Zr3ZnAl2 (P4/mmm)

This crystal was derived from Sc3ZnAl2 (P4/mmm) by replacing Sc by Zr.

The DFT code relaxed the cell in r2SCAN, with the DFT code's soft PAW datasets, plane waves to 500 eV, Gaussian smearing of 0.1 eV. A copy was also relaxed with PBEsol.

Computing times, on virtual CPUs of a shared Intel Xeon server
Method | k-points | One run
r2SCAN | 12×12×4 | 44 s on 1 CPU
PBEsol | 12×12×4 | 29 s on 1 CPU
r2SCAN+rVV10+SOC | 12×12×4 | 2.6 min on 1 CPU
HSE06 | 10×10×3 | 59 s on 4 CPUs
One run is the wall time to compute the 6-atom cell from scratch, at fixed geometry with those k-points, plus any analysis of its bands, orbitals and charges, which differs between methods.

The cell's proportions changed by 29% as it relaxed. The plasma energy is the unscreened one, from the bands' slopes on the Fermi surface, which was sampled on a fine grid of its own, and not on the k-mesh. It is not the plasmon's energy, which is shifted by transitions between bands. Among metals that have been measured, Drude fits to optical data mostly come within 10% of such values for simple and noble metals. They are up to about 40% lower for transition metals and their compounds, and lower still for strongly correlated ones. The mean over directions is a root mean square, and can be far from the value in any one direction: here the values in the basal plane and along c differ by a factor of up to 1.6. The resistivity is only the part that phonons cause in a perfect, ordered crystal, by the Boltzmann equation with harmonic phonons and no thermal expansion. In tests, half of 74 compounds measured 1.1 to 2 times r2SCAN's value, or 1.2 to 2.1 times PBEsol's, in part from their defects. A quarter measured more, carbides often several times as much, and a few about a third less than was computed. The mean over directions is the inverse of the mean conductivity, and is near a polycrystal's value.

data_Zr3ZnAl2
_symmetry_space_group_name_H-M 'P4/mmm'
_symmetry_Int_Tables_number 123
_cell_length_a 3.038
_cell_length_b 3.038
_cell_length_c 12.299
_cell_angle_alpha 90
_cell_angle_beta 90
_cell_angle_gamma 90
loop_
_atom_site_label
_atom_site_fract_x
_atom_site_fract_y
_atom_site_fract_z
Al1 0.5 0.5 0.1699
Zr1 0 0 0
Zr2 0 0 0.3379
Zn1 0.5 0.5 0.5

Property | Method and value
Formation energy (eV/atom) | r2SCAN gives −0.420, PBEsol gives −0.398
Volume per atom (Å³) | r2SCAN gives 18.92, PBEsol gives 18.42
Resistivity from phonons at 300 K (mean over directions), in μΩ cm | PBEsol gives 33.0
Drude plasma energy (mean over directions), in eV | r2SCAN gives 4.56, PBEsol gives 4.67

It has no band gap in r2SCAN, and the states at the Fermi level are mainly Zr d. It has none in HSE06 either.

At 0 K, r2SCAN finds an imaginary vibration in a supercell of 192 atoms, which may only come from too few k-points, though PBEsol finds no imaginary vibration in a supercell of 192 atoms.